Relaxed structures: Na2LiNi3O6

Biaxial strain was applied to Na2LiNi3O6 in the (010) plane. Positive strain is tensile. Indices refer to the conventional cell of the ordered crystal (P-1). The atoms and the rest of the lattice relaxed, so that the only stress is the imposed one.

Na2LiNi3O6 (P-1), -1.5% biaxial strain in the (010) plane, spin-polarized, relaxed in PBEsol:
{"group": "P-1", "cell": {"a": 2.94, "b": 6.119, "c": 6.514, "alpha": 73.59, "beta": 78.37, "gamma": 87.13}, "sites": [["Li", "1c", 0, 0.5, 0], ["Na", "2i", 0.3317, 0.169, 0.3311], ["Ni", "1a", 0, 0, 0], ["Ni", "2i", 0.3298, 0.6638, 0.3323], ["O", "2i", 0.1368, 0.1127, 0.6948], ["O", "2i", 0.198, 0.555, 0.6463], ["O", "2i", 0.4533, 0.7618, 0.0251]]}

Na2LiNi3O6 (P-1), -3% biaxial strain in the (010) plane, spin-polarized, relaxed in PBEsol:
{"group": "P-1", "cell": {"a": 2.895, "b": 6.18, "c": 6.415, "alpha": 74.23, "beta": 78.37, "gamma": 87.38}, "sites": [["Li", "1c", 0, 0.5, 0], ["Na", "2i", 0.3312, 0.1691, 0.3312], ["Ni", "1a", 0, 0, 0], ["Ni", "2i", 0.3298, 0.664, 0.3327], ["O", "2i", 0.1397, 0.1139, 0.6921], ["O", "2i", 0.1947, 0.553, 0.6501], ["O", "2i", 0.4557, 0.763, 0.0234]]}

Na2LiNi3O6 (P-1), -4.5% biaxial strain in the (010) plane, spin-polarized, relaxed in PBEsol:
{"group": "P-1", "cell": {"a": 2.85, "b": 6.247, "c": 6.316, "alpha": 74.82, "beta": 78.37, "gamma": 87.52}, "sites": [["Li", "1c", 0, 0.5, 0], ["Na", "2i", 0.3306, 0.1692, 0.3311], ["Ni", "1a", 0, 0, 0], ["Ni", "2i", 0.3297, 0.6641, 0.3332], ["O", "2i", 0.1417, 0.1146, 0.6898], ["O", "2i", 0.1922, 0.5517, 0.6536], ["O", "2i", 0.4575, 0.7639, 0.022]]}

Na2LiNi3O6 (P-1), -4.5% biaxial strain in the (010) plane, other dimensions held, spin-polarized, relaxed in PBEsol:
{"group": "P-1", "cell": {"a": 2.85, "b": 6.038, "c": 6.316, "alpha": 73.62, "beta": 78.37, "gamma": 86.95}, "sites": [["Li", "1c", 0, 0.5, 0], ["Na", "2i", 0.3318, 0.1682, 0.3315], ["Ni", "1a", 0, 0, 0], ["Ni", "2i", 0.3303, 0.6637, 0.3332], ["O", "2i", 0.1398, 0.1104, 0.6906], ["O", "2i", 0.1929, 0.5567, 0.6524], ["O", "2i", 0.4613, 0.7588, 0.0221]]}
